Hexagonal Zr3CN2 from first principles

This crystal was modelled from Nb3CN2 (P-62m; itself made from NbN by substitution) by replacing Nb by Zr.

How was it computed?
Structure relaxed by r2SCAN in our DFT code. Relaxed separately: PBEsol (our DFT code).

Computing times, on virtual CPUs of a shared AMD EPYC server
Method | k-points | One run
r2SCAN (our DFT code) | 9×9×13 | 43 s on 1 CPU
PBEsol (our DFT code) | 9×9×13 | 26 s on 1 CPU
TM (VASP) | 9×9×13 | not given
r2SCAN+D3(BJ)-ATM (our DFT code) | 9×9×13 | 28 s on 1 CPU
HSE06 (our DFT code) | 7×7×11 | 39 s on 4 CPUs
HISS (our DFT code) | 7×7×11 | 35 s on 4 CPUs
One run is the wall time to compute the 6-atom cell from scratch, at fixed geometry with those k-points, plus any analysis of its bands, orbitals and charges, which differs between methods.

The formation energy's elemental references include diamond-cubic C. The plasma energy is the unscreened one, from the bands' slopes on the Fermi surface, which was sampled on a fine grid of its own, and not on the k-mesh. It is not the plasmon's energy, which is shifted by transitions between bands. Among metals that have been measured, Drude fits to optical data mostly come within 10% of such values for simple and noble metals. They are up to about 40% lower for transition metals and their compounds, and lower still for strongly correlated ones. The mean over directions is a root mean square, and can be far from the value in any one direction: here the values in the basal plane and along c differ by a factor of up to 1.7. The resistivity is only the part that phonons cause in a perfect, ordered crystal, by the Boltzmann equation with harmonic phonons and no thermal expansion. In tests, half of 74 compounds measured 1.1 to 2 times r2SCAN's value, or 1.2 to 2.1 times PBEsol's, in part from their defects. A quarter measured more, carbides often several times as much, and a few about a third less than was computed. With a mean free path under about 3 nm a real metal's resistivity begins to saturate. That is left out, and may be why PBEsol puts titanium's and vanadium's about 25% high. Vanadium's is 60% high in r2SCAN, which makes its coupling too strong. The mean over directions is the inverse of the mean conductivity, and is near a polycrystal's value.

Where are the atoms?
Hexagonal, P-62m (No. 189), with a = 5.510 Å, c = 2.902 Å
C 1a (0, 0, 0)
N 2c (1/3, 2/3, 0)
Zr 3g (0, 0.6659, 1/2)

What is known of its stability?
At 0 K, r2SCAN finds no imaginary vibration in a supercell of 120 atoms.

What does the calculation predict?
Property | Method and value
Formation energy (eV/atom) | r2SCAN gives −1.150, PBEsol gives −1.100
Volume per atom (Å³) | r2SCAN gives 12.72, PBEsol gives 12.43
Resistivity from phonons at 300 K (mean over directions), in μΩ cm | r2SCAN gives 80.7, PBEsol gives 72.1
Drude plasma energy (mean over directions), in eV | r2SCAN gives 4.12, PBEsol gives 4.22

It has no band gap in r2SCAN, and the states at the Fermi level are mainly Zr d. It has none in HSE06 or HISS either.